LiRh2NiC (P4/mmm)

This crystal was derived from MgRh2NiC (P4/mmm) by replacing Mg by Li.

How was it computed?
We optimised the atoms and lattice with plane-wave r2SCAN in our DFT code, keeping the symmetry. For comparison we relaxed it with the hybrid HSE06 (our DFT code), PBEsol (our DFT code) and the machine-learned potential MACE-MPA-0.

Computing times, on virtual CPUs of a shared AMD EPYC server
Method | k-points | One run
r2SCAN (our DFT code) | 10×10×11 | 34 s on 1 CPU
r2SCAN (VASP) | 10×10×11 | not given
PBEsol (our DFT code) | 10×10×11 | 25 s on 1 CPU
r2SCAN (our DFT code, second run) | 10×10×11 | 22 s on 1 CPU
MS1 (VASP) | 10×10×11 | not given
HSE06 (our DFT code) | 8×8×9 | 33 s on 4 CPUs
MACE-MPA-0 | n/a | under 1 s on 1 CPU
One run is the wall time to compute the 5-atom cell from scratch, at fixed geometry with those k-points, plus any analysis of its bands, orbitals and charges, which differs between methods.

The properties listed below are for a state with no moment on Ni. The formation energy's elemental references include diamond-cubic C. HSE06 tends to make a metal's bands too wide and its moments too large, so a GGA is often nearer to measurement. The density of states is a broadened average over interpolated bands, and can be 20% or more from the value at the Fermi level itself.

Where are the atoms?
The crystal is tetragonal (P4/mmm). Its primitive cell in fractional coordinates:
a, b, c = 3.998, 3.998, 3.717 Å; α, β, γ = 90°, 90°, 90°
C 0.5 0.5 0.5
Li 0 0 0
Ni 0.5 0.5 0
Rh 0 0.5 0.5
Rh 0.5 0 0.5

What is known of its stability?
At 0 K, r2SCAN finds it unstable, with imaginary vibration at the zone centre (down to 88i cm⁻¹), though PBEsol finds no imaginary vibration at the zone centre.

What does the calculation predict?
Property | r2SCAN | HSE06 | PBEsol | MACE-MPA-0
Formation energy (eV/atom) | −0.086 | −0.136 | −0.071 | −0.113
Volume per atom (Å³) | 11.88 | 11.73 | 11.71 | 12.10
Bulk modulus (GPa) | n/a | 199 | 202 | 153
Density of states at E_F (states/eV per atom) | 0.81 | 0.62 | 0.83 | n/a
Shear modulus (GPa) | n/a | n/a | 93 | 66
Debye temperature from elasticity (K) | n/a | n/a | 499 | 422
Highest phonon at Γ (cm⁻¹) | 596 | 579 | 629 | 517

It has no band gap in r2SCAN, and the states at the Fermi level are mainly Rh d and Ni d. It has none in HSE06 either.